Relaxed structures: Ni3Sb

Films of Ni3Sb with (100) faces were cut to different thicknesses. Each has the bulk's composition, and bare surfaces. The in-plane lattice was held at the bulk's, and all atoms relaxed.

Ni3Sb (Pmmn), relaxed in PBE (VASP):
{"group": "Pmmn", "origin": 2, "cell": {"a": 4.284, "b": 5.332, "c": 4.545}, "sites": [["Ni", "2b", 0.25, 0.75, 0.3158], ["Ni", "4e", 0.25, 0.5002, 0.8284], ["Sb", "2a", 0.25, 0.25, 0.3221]]}

The (100) surface of Ni3Sb (Pmmn), 4.3 Å film, relaxed in PBE (VASP):
8
Lattice="5.3323 0 0 0 4.5445 0 0 0 15.1417" pbc="T T F"
Sb 2.666 1.484 6.308
Ni 0 1.485 6.592
Ni 1.256 3.747 6.612
Ni 4.076 3.747 6.612
Ni 1.41 0.798 8.529
Ni 3.922 0.798 8.529
Ni 2.666 3.059 8.55
Sb 0 3.06 8.834

The (100) surface of Ni3Sb (Pmmn), 6.4 Å film, relaxed in PBE (VASP):
12
Lattice="5.3323 0 0 0 4.5445 0 0 0 17.2834" pbc="T T F"
Sb 2.666 1.487 6.376
Ni 0 1.435 6.6
Ni 1.302 3.762 6.554
Ni 4.031 3.762 6.554
Ni 1.393 0.779 8.642
Ni 3.939 0.779 8.642
Sb 0 3.08 8.642
Ni 2.666 3.077 8.642
Ni 0 1.435 10.683
Ni 1.302 3.762 10.729
Ni 4.031 3.762 10.729
Sb 2.666 1.487 10.907

The (100) surface of Ni3Sb (Pmmn), 8.6 Å film, relaxed in PBE (VASP):
16
Lattice="5.3323 0 0 0 4.5445 0 0 0 19.4251" pbc="T T F"
Sb 2.666 1.491 6.345
Ni 0 1.456 6.575
Ni 1.308 3.761 6.574
Ni 4.024 3.761 6.574
Ni 1.363 0.786 8.611
Ni 3.969 0.786 8.611
Sb 0 3.083 8.674
Ni 2.666 3.113 8.663
Ni 0 1.431 10.762
Sb 2.666 1.462 10.751
Ni 1.303 3.759 10.814
Ni 4.03 3.759 10.814
Ni 1.358 0.783 12.851
Ni 3.974 0.783 12.851
Ni 2.666 3.088 12.85
Sb 0 3.053 13.08
